Relaxed structures: AlGa2As3

One point defect at a time was put into AlGa2As3: Ga-on-Al antisite; Ga vacancy; As vacancy (next to 2 Al and 2 Ga). The perfect cell has 36 atoms. Its lattice was held, and the atoms relaxed.

AlGa2As3 (Cm), relaxed in r2SCAN (VASP):
{"group": "Cm", "cell": {"a": 6.922, "b": 11.994, "c": 6.59, "beta": 90.0}, "sites": [["Al", "2a", 0.1668, 0.5, 0.9989], ["Al", "2a", 0.4999, 0.5, 0.499], ["As", "2a", 0, 0, 0.1255], ["As", "2a", 0.1666, 0.5, 0.6254], ["As", "4b", 0.0001, 0.3334, 0.1249], ["As", "4b", 0.1666, 0.1666, 0.6249], ["Ga", "4b", 0.1667, 0.1668, 0.999], ["Ga", "4b", 0.4999, 0.1668, 0.4989]]}

A neutral Ga-on-Al antisite in AlGa2As3 (Cm), 36-atom cell, relaxed in r2SCAN (VASP):
36
Lattice="-5.9947 3.4611 -6.5898 0.001 6.9239 6.5898 5.9958 3.4628 -6.5898" pbc="T T T"
As -1.998 5.769 -10.707
As 1.999 5.77 -10.708
As 0.001 9.232 -10.708
As -3.995 4.615 -7.417
As 0.001 4.615 -7.412
As 3.997 4.616 -7.413
As -1.995 8.078 -7.414
As 1.999 8.078 -7.418
As 0.002 11.538 -7.414
Ga -1.998 5.772 -6.583
Ga 2 5.77 -6.583
Al 0.002 9.231 -6.582
As 0 2.308 -4.121
As -1.998 5.77 -4.118
As 1.998 5.772 -4.118
As -3.995 9.232 -4.118
As 0.001 9.232 -4.121
As 3.996 9.232 -4.118
Al -3.995 4.615 -3.291
Ga 0.001 4.616 -3.288
Ga 3.995 4.616 -3.289
Ga -1.998 8.077 -3.287
Al 1.999 8.079 -3.287
Ga 0.002 11.541 -3.287
As 0.001 4.617 -0.823
As -1.996 8.078 -0.822
As 2 8.078 -0.826
Ga 0 2.308 0.009
Ga -1.997 5.769 0.007
Ga 2 5.766 0.007
Ga -3.997 9.231 0.007
Al 0.002 9.231 0.007
Ga 4.002 9.233 0.007
Ga 0 4.618 3.301
Ga -1.997 8.078 3.302
Al 1.998 8.079 3.3

A neutral Ga-on-Al antisite in AlGa2As3 (Cm), 36-atom cell, relaxed in PBEsol (GPAW) (doubtful: it relaxed to a cell whose proportions differ from the given one's by over 8%):
36
Lattice="-6.0143 3.4723 -6.6048 0.001 6.9464 6.6048 6.0152 3.474 -6.6048" pbc="T T T"
As -2.007 5.786 -10.73
As 2.005 5.791 -10.731
As 0.003 9.261 -10.73
As -4.008 4.63 -7.437
As 0.001 4.627 -7.427
As 4.01 4.631 -7.429
As -2 8.105 -7.429
As 2.004 8.105 -7.436
As 0.002 11.573 -7.429
Ga -2.005 5.79 -6.598
Ga 2.006 5.789 -6.597
Al 0.003 9.261 -6.599
As 0.002 2.315 -4.133
As -2.007 5.788 -4.126
As 2.005 5.794 -4.125
As -4.008 9.265 -4.125
As 0.002 9.261 -4.133
As 4.007 9.261 -4.125
Al -4.008 4.63 -3.298
Ga 0.001 4.631 -3.296
Ga 4.009 4.631 -3.297
Ga -2.004 8.103 -3.295
Al 2.003 8.106 -3.296
Ga 0.002 11.578 -3.295
As 0.001 4.631 -0.824
As -2 8.106 -0.823
As 2.005 8.105 -0.83
Ga 0.001 2.315 0.009
Ga -2.004 5.788 0.008
Ga 2.007 5.786 0.008
Ga -4.01 9.261 0.007
Al 0.004 9.261 0.005
Ga 4.014 9.262 0.008
Ga 0 4.633 3.307
Ga -2.003 8.104 3.309
Al 2.003 8.106 3.306

A neutral Ga vacancy in AlGa2As3 (Cm), 36-atom cell, spin-polarized, relaxed in r2SCAN (VASP):
35
Lattice="-5.9947 3.4611 -6.5898 0.001 6.9239 6.5898 5.9958 3.4628 -6.5898" pbc="T T T"
As -1.997 5.774 -10.709
As 1.999 5.769 -10.71
As -0.005 9.235 -10.71
As -3.989 4.606 -7.426
As 0.009 4.611 -7.418
As 4.001 4.63 -7.418
As -2.104 8.129 -7.375
As 1.99 8.074 -7.419
As 0.003 11.545 -7.419
Ga -2.004 5.812 -6.59
Ga 2 5.77 -6.573
Al -0.05 9.225 -6.589
As -3.996 9.228 -4.241
As 0.001 2.312 -4.121
As -1.994 5.77 -4.118
As 1.999 5.766 -4.114
As 0.001 9.226 -4.12
As 3.995 9.228 -4.117
Al -3.999 4.616 -3.292
Ga -2.035 8.097 -3.316
Ga 0.002 11.538 -3.289
Ga -0.002 4.616 -3.231
Ga 3.998 4.613 -3.231
Al 1.999 8.076 -3.237
As 0.1 4.679 -0.786
As 2.007 7.975 -0.787
As -2.003 8.075 -0.83
Al 0.025 2.354 0.001
Ga -1.957 5.755 0.001
Ga -3.996 9.227 0.008
Al 0.032 9.192 0
Ga 3.967 9.209 -0.002
Ga 0.036 4.639 3.274
Al 2 8.044 3.271
Ga -1.996 8.076 3.301

A neutral Ga vacancy in AlGa2As3 (Cm), 36-atom cell, spin-polarized, relaxed in PBEsol (GPAW) (doubtful):
35
Lattice="-6.0143 3.4723 -6.6048 0.001 6.9464 6.6048 6.0152 3.474 -6.6048" pbc="T T T"
As -2.022 5.786 -10.725
As 2.005 5.791 -10.717
As -0.009 9.279 -10.727
As -4.006 4.62 -7.448
As 0.001 4.624 -7.43
As 4.022 4.643 -7.43
As 1.997 8.109 -7.431
As -2.2 8.208 -7.357
As 0.006 11.58 -7.432
Ga -2.019 5.849 -6.606
Ga 2.006 5.79 -6.597
Al -0.069 9.247 -6.606
As 0.02 2.314 -4.125
As -1.998 5.801 -4.117
As 2.005 5.788 -4.127
As -0.009 9.244 -4.122
As 4.017 9.248 -4.116
Al -4.014 4.642 -3.3
Ga -2.102 8.157 -3.322
Ga -0.007 11.57 -3.301
Ga 0.005 4.632 -3.218
Ga 4.005 4.632 -3.218
Al 2.004 8.098 -3.227
As 0.191 4.745 -0.752
As 2.014 7.903 -0.761
As -2.008 8.105 -0.827
Al 0.03 2.381 -0.002
Ga -1.944 5.769 0
Al 0.048 9.211 -0.006
Ga 3.968 9.227 -0.006
Ga -4.008 9.26 0.027
As 2.005 5.776 2.142
Ga 0.095 4.69 3.283
Al 2.006 7.993 3.267
Ga -1.993 8.099 3.304

A neutral As vacancy (next to 2 Al and 2 Ga) in AlGa2As3 (Cm), 36-atom cell, relaxed in r2SCAN (VASP):
35
Lattice="-5.9947 3.4611 -6.5898 0.001 6.9239 6.5898 5.9958 3.4628 -6.5898" pbc="T T T"
As -2.013 5.735 -10.718
As 1.972 5.773 -10.715
As -1.977 8.093 -7.523
As 1.974 8.093 -7.472
As -0.002 11.515 -7.523
As -0.018 4.608 -7.419
As 4.028 4.64 -7.31
As -4.066 4.656 -7.3
Ga -1.998 5.802 -6.605
Ga 1.965 5.773 -6.584
Al -0.019 9.244 -6.606
As -0.013 2.316 -4.105
As -2.013 5.792 -4.126
As 2.025 5.759 -4.114
As 0.016 9.224 -4.144
As 4.021 9.216 -4.114
As -3.973 9.262 -4.128
Ga 4.189 4.659 -3.474
Al -4.042 4.642 -3.351
Ga -1.992 8.102 -3.294
Al 2.008 8.073 -3.307
Ga -0.016 11.523 -3.294
Ga 0.004 4.597 -3.218
As -2 8.098 -0.829
As 1.982 8.089 -0.845
As -0.004 4.578 -0.72
Ga -2.017 5.797 0.006
Ga 2.031 5.783 -0.014
Ga -4.023 9.215 -0.015
Al -0.004 9.235 0.019
Ga 4.003 9.198 -0.014
Al -0.032 2.327 0.377
Ga 0.06 4.429 3.116
Ga -1.979 8.084 3.372
Al 1.957 8.103 3.38

A neutral As vacancy (next to 2 Al and 2 Ga) in AlGa2As3 (Cm), 36-atom cell, relaxed in PBEsol (GPAW) (doubtful: it relaxed to a cell whose proportions differ from the given one's by over 8%):
35
Lattice="-6.0143 3.4723 -6.6048 0.001 6.9464 6.6048 6.0152 3.474 -6.6048" pbc="T T T"
As -2.025 5.752 -10.742
As 1.983 5.788 -10.742
As -1.979 8.12 -7.571
As 0 11.548 -7.571
As 1.978 8.121 -7.514
As -0.017 4.617 -7.439
As -4.106 4.686 -7.283
As 4.068 4.668 -7.295
Ga -2.003 5.821 -6.629
Ga 1.974 5.795 -6.609
Al -0.018 9.273 -6.636
As 0.018 9.252 -4.167
As -0.01 2.322 -4.114
As -2.014 5.808 -4.137
As 2.027 5.777 -4.124
As 4.032 9.25 -4.124
As -3.988 9.297 -4.137
Ga 4.219 4.691 -3.52
Al -4.08 4.671 -3.396
Ga -1.996 8.129 -3.307
Al 2.013 8.1 -3.321
Ga -0.016 11.558 -3.307
Ga 0.003 4.604 -3.201
As 1.984 8.117 -0.854
As -2 8.126 -0.834
As -0.002 4.563 -0.69
Ga -2.025 5.812 -0.004
Ga 2.043 5.802 -0.023
Ga -4.036 9.244 -0.024
Ga 4.018 9.224 -0.023
Al -0.003 9.264 0.02
Al -0.034 2.336 0.525
Ga 0.054 4.421 3.084
Ga -1.979 8.115 3.403
Al 1.954 8.134 3.415
